Relaxed structures: Sn4S5Se2Te

In Sn4S5Se2Te, a fraction x of the Sn atoms was replaced by Hf. Every composition used one cell of 12 atoms with 4 of these sites, and the atoms and the lattice relaxed.

Hf4S5Se2Te (Cm), relaxed in PBE:
{"group": "Cm", "cell": {"a": 12.864, "b": 7.544, "c": 7.506, "beta": 124.18}, "sites": [["Hf", "2a", 0.1273, 0.5, 0.3794], ["Hf", "2a", 0.133, 0.5, 0.8761], ["Hf", "4b", 0.3791, 0.2555, 0.371], ["S", "2a", 0.3689, 0.5, 0.5972], ["S", "2a", 0.3723, 0.5, 0.1298], ["S", "2a", 0.3873, 0, 0.1536], ["S", "4b", 0.1193, 0.2664, 0.6168], ["Se", "4b", 0.1266, 0.2466, 0.1226], ["Te", "2a", 0.3613, 0, 0.6432]]}
